Relaxed structures: Mg2Cd3Se2Te3

Films of Mg2Cd3Se2Te3 with (010) faces were cut to different thicknesses. Each has the bulk's composition, and bare surfaces. Indices refer to the conventional cell of the ordered crystal (Imm2). On the tetragonal axes of the simpler crystal in which Mg and Cd aren't told apart, (010) is of the type {100}. The in-plane lattice was held at the bulk's, and all atoms relaxed.

Mg2Cd3Se2Te3 (Imm2), relaxed in PBEsol:
{"group": "Imm2", "cell": {"a": 4.467, "b": 4.47, "c": 31.243}, "sites": [["Cd", "2a", 0, 0, 0.0048], ["Cd", "2a", 0, 0, 0.2043], ["Cd", "2a", 0, 0, 0.5975], ["Mg", "2a", 0, 0, 0.3988], ["Mg", "2a", 0, 0, 0.7937], ["Se", "2b", 0, 0.5, 0.5513], ["Se", "2b", 0, 0.5, 0.751], ["Te", "2b", 0, 0.5, 0.151], ["Te", "2b", 0, 0.5, 0.3463], ["Te", "2b", 0, 0.5, 0.9513]]}

The (010) surface of Mg2Cd3Se2Te3 (Imm2), 4.5 Å film, relaxed in HSE06:
20
Lattice="31.5628 0 0 0 4.5007 0 0 0 15.2351" pbc="T T F"
Te 27.088 0 6.032
Te 1.838 0 6.067
Te 20.689 0 6.233
Se 14.492 0 6.489
Se 8.129 0 6.597
Cd 28.27 2.25 7.129
Mg 2.897 2.25 7.188
Mg 21.857 2.25 7.228
Cd 15.513 2.25 7.39
Cd 9.151 2.25 7.481
Cd 24.932 0 7.754
Cd 31.295 0 7.845
Mg 6.075 0 8.007
Mg 18.678 0 8.047
Cd 12.489 0 8.106
Se 23.91 2.25 8.638
Se 30.273 2.25 8.746
Te 4.907 2.25 9.002
Te 11.307 2.25 9.203
Te 17.619 2.25 9.168

The (010) surface of Mg2Cd3Se2Te3 (Imm2), 4.5 Å film, relaxed in PBEsol:
20
Lattice="31.2431 0 0 0 4.4666 0 0 0 15.2351" pbc="T T F"
Te 1.921 0 6.019
Te 20.457 0 6.095
Te 26.784 0 6.223
Se 7.923 0 6.513
Se 14.474 0 6.498
Mg 21.569 2.233 7.192
Mg 2.88 2.233 7.265
Cd 27.994 2.233 7.275
Cd 8.961 2.233 7.377
Cd 15.441 2.233 7.463
Cd 31.062 0 7.772
Cd 24.583 0 7.858
Mg 5.947 0 8.043
Cd 12.373 0 7.96
Mg 18.502 0 7.97
Se 23.545 2.233 8.722
Se 30.095 2.233 8.737
Te 11.163 2.233 9.013
Te 4.836 2.233 9.141
Te 17.543 2.233 9.216

The (010) surface of Mg2Cd3Se2Te3 (Imm2), 4.5 Å film, relaxed in r2SCAN:
20
Lattice="31.4893 0 0 0 4.5017 0 0 0 15.2351" pbc="T T F"
Te 27.073 0 5.989
Te 1.767 0 6.074
Te 20.652 0 6.289
Se 14.426 0 6.426
Se 8.175 0 6.607
Cd 28.211 2.251 7.137
Mg 2.84 2.251 7.19
Mg 21.833 2.251 7.265
Cd 15.421 2.251 7.363
Cd 9.177 2.251 7.513
Cd 24.921 0 7.722
Cd 31.165 0 7.872
Mg 6.088 0 7.97
Mg 18.585 0 8.046
Cd 12.467 0 8.098
Se 23.92 2.251 8.628
Se 30.171 2.251 8.809
Te 4.907 2.251 8.946
Te 11.328 2.251 9.246
Te 17.511 2.251 9.161

The (010) surface of Mg2Cd3Se2Te3 (Imm2), 6.7 Å film, relaxed in HSE06:
30
Lattice="31.5628 0 0 0 4.5007 0 0 0 17.4701" pbc="T T F"
Te 1.425 0 6.217
Te 26.819 0 6.229
Te 20.757 0 6.313
Se 14.281 0 6.425
Se 7.786 0 6.497
Mg 2.804 2.25 6.845
Cd 15.519 2.25 6.922
Mg 22.13 2.25 6.947
Cd 28.237 2.25 6.944
Cd 9.035 2.25 6.951
Cd 0.121 0 8.735
Mg 6.512 0 8.735
Cd 12.964 0 8.735
Mg 19.358 0 8.735
Cd 25.477 0 8.735
Te 4.813 2.25 8.735
Te 11.199 2.25 8.735
Te 17.657 2.25 8.735
Se 23.937 2.25 8.735
Se 30.144 2.25 8.735
Cd 9.035 2.25 10.52
Cd 15.519 2.25 10.548
Mg 22.13 2.25 10.523
Cd 28.237 2.25 10.527
Mg 2.804 2.25 10.625
Se 7.786 0 10.973
Se 14.281 0 11.045
Te 20.757 0 11.157
Te 26.819 0 11.241
Te 1.425 0 11.253

The (010) surface of Mg2Cd3Se2Te3 (Imm2), 6.7 Å film, relaxed in PBEsol:
30
Lattice="31.2431 0 0 0 4.4666 0 0 0 17.4701" pbc="T T F"
Te 1.359 0 6.206
Te 26.555 0 6.237
Te 20.54 0 6.299
Se 14.11 0 6.421
Se 7.714 0 6.485
Mg 2.747 2.233 6.869
Cd 8.938 2.233 7.005
Cd 15.326 2.233 6.976
Mg 21.924 2.233 6.965
Cd 27.945 2.233 6.995
Cd 0.147 0 8.735
Mg 6.474 0 8.735
Cd 12.853 0 8.735
Mg 19.184 0 8.735
Cd 25.266 0 8.735
Te 4.772 2.233 8.735
Te 11.112 2.233 8.735
Te 17.474 2.233 8.735
Se 23.747 2.233 8.735
Se 29.869 2.233 8.735
Cd 8.938 2.233 10.465
Cd 15.326 2.233 10.494
Mg 21.924 2.233 10.505
Cd 27.945 2.233 10.475
Mg 2.747 2.233 10.602
Se 7.714 0 10.985
Se 14.11 0 11.049
Te 20.54 0 11.171
Te 26.555 0 11.234
Te 1.359 0 11.264

The (010) surface of Mg2Cd3Se2Te3 (Imm2), 6.7 Å film, relaxed in r2SCAN:
30
Lattice="31.4893 0 0 0 4.5017 0 0 0 17.4701" pbc="T T F"
Te 1.403 0 6.202
Te 26.757 0 6.22
Te 20.727 0 6.31
Se 14.246 0 6.417
Se 7.76 0 6.504
Mg 2.778 2.251 6.838
Cd 15.47 2.251 6.945
Mg 22.101 2.251 6.941
Cd 9.001 2.251 6.98
Cd 28.162 2.251 6.964
Cd 0.132 0 8.735
Mg 6.48 0 8.735
Cd 12.952 0 8.735
Mg 19.329 0 8.735
Cd 25.437 0 8.735
Te 4.783 2.251 8.735
Te 11.188 2.251 8.735
Te 17.627 2.251 8.735
Se 23.9 2.251 8.735
Se 30.085 2.251 8.735
Cd 9.001 2.251 10.49
Cd 15.47 2.251 10.525
Mg 22.101 2.251 10.529
Cd 28.162 2.251 10.506
Mg 2.778 2.251 10.632
Se 7.76 0 10.966
Se 14.246 0 11.053
Te 20.727 0 11.161
Te 1.403 0 11.269
Te 26.757 0 11.25

The (010) surface of Mg2Cd3Se2Te3 (Imm2), 8.9 Å film, relaxed in HSE06:
40
Lattice="31.5628 0 0 0 4.5007 0 0 0 19.7052" pbc="T T F"
Se 14.315 0 5.922
Te 21.034 0 6.224
Se 7.592 0 6.266
Te 1.275 0 6.494
Te 26.934 0 6.607
Cd 15.47 2.25 6.593
Cd 8.826 2.25 6.745
Mg 2.621 2.25 7.227
Mg 22.192 2.25 7.219
Cd 28.231 2.25 7.559
Cd 12.82 0 8.078
Mg 19.233 0 8.304
Te 11.118 2.25 8.329
Te 17.568 2.25 8.423
Mg 6.449 0 8.542
Cd 25.373 0 8.928
Te 4.805 2.25 8.892
Cd 0.018 0 8.994
Se 23.863 2.25 9.125
Se 30.111 2.25 9.353
Se 14.33 0 10.352
Se 8.081 0 10.58
Cd 15.799 2.25 10.711
Te 20.586 0 10.813
Cd 9.592 2.25 10.777
Mg 22.23 2.25 11.163
Te 1.787 0 11.282
Te 26.899 0 11.376
Mg 3.452 2.25 11.401
Cd 28.602 2.25 11.627
Cd 12.449 0 12.147
Mg 6.411 0 12.486
Mg 18.402 0 12.478
Cd 24.607 0 12.96
Cd 31.251 0 13.113
Te 11.153 2.25 13.099
Te 17.056 2.25 13.211
Se 23.373 2.25 13.439
Te 5.252 2.25 13.481
Se 30.096 2.25 13.783

The (010) surface of Mg2Cd3Se2Te3 (Imm2), 8.9 Å film, relaxed in PBEsol:
40
Lattice="31.2431 0 0 0 4.4666 0 0 0 19.7052" pbc="T T F"
Se 14.152 0 5.939
Te 20.822 0 6.2
Se 7.536 0 6.261
Te 1.224 0 6.488
Te 26.669 0 6.604
Cd 15.272 2.233 6.67
Cd 8.743 2.233 6.813
Mg 2.552 2.233 7.307
Mg 21.959 2.233 7.26
Cd 27.925 2.233 7.6
Cd 12.702 0 8.099
Mg 19.04 0 8.285
Te 11.027 2.233 8.366
Mg 6.413 0 8.542
Te 17.373 2.233 8.462
Cd 25.146 0 8.92
Te 4.771 2.233 8.926
Cd 0.008 0 8.977
Se 23.664 2.233 9.135
Se 29.812 2.233 9.361
Se 14.19 0 10.345
Se 8.042 0 10.57
Cd 15.629 2.233 10.728
Te 20.392 0 10.779
Cd 9.524 2.233 10.785
Te 1.751 0 11.244
Mg 22.034 2.233 11.163
Te 26.649 0 11.34
Mg 3.419 2.233 11.42
Cd 28.323 2.233 11.606
Cd 12.304 0 12.105
Mg 6.337 0 12.445
Mg 18.173 0 12.398
Cd 24.364 0 12.892
Cd 30.893 0 13.035
Te 11.048 2.233 13.101
Te 16.845 2.233 13.217
Se 23.158 2.233 13.444
Te 5.2 2.233 13.505
Se 29.774 2.233 13.766

The (010) surface of Mg2Cd3Se2Te3 (Imm2), 8.9 Å film, relaxed in r2SCAN:
40
Lattice="31.4893 0 0 0 4.5017 0 0 0 19.7052" pbc="T T F"
Se 14.275 0 5.911
Te 21.001 0 6.225
Se 7.573 0 6.273
Te 1.249 0 6.481
Te 26.874 0 6.601
Cd 15.408 2.251 6.617
Cd 8.795 2.251 6.775
Mg 2.592 2.251 7.224
Mg 22.166 2.251 7.209
Cd 28.153 2.251 7.585
Cd 12.803 0 8.079
Mg 19.196 0 8.305
Te 11.105 2.251 8.333
Te 17.529 2.251 8.421
Mg 6.43 0 8.546
Cd 25.325 0 8.93
Te 4.786 2.251 8.882
Cd 0.023 0 8.994
Se 23.816 2.251 9.131
Se 30.05 2.251 9.361
Se 14.305 0 10.344
Se 8.071 0 10.574
Cd 15.768 2.251 10.711
Te 20.53 0 10.824
Cd 9.58 2.251 10.775
Mg 22.175 2.251 11.159
Te 1.785 0 11.284
Te 26.849 0 11.372
Mg 3.451 2.251 11.4
Cd 28.547 2.251 11.626
Cd 12.408 0 12.121
Mg 6.422 0 12.496
Mg 18.337 0 12.481
Cd 24.54 0 12.93
Cd 31.152 0 13.088
Te 11.129 2.251 13.104
Te 16.994 2.251 13.225
Se 23.317 2.251 13.433
Te 5.257 2.251 13.481
Se 30.02 2.251 13.794
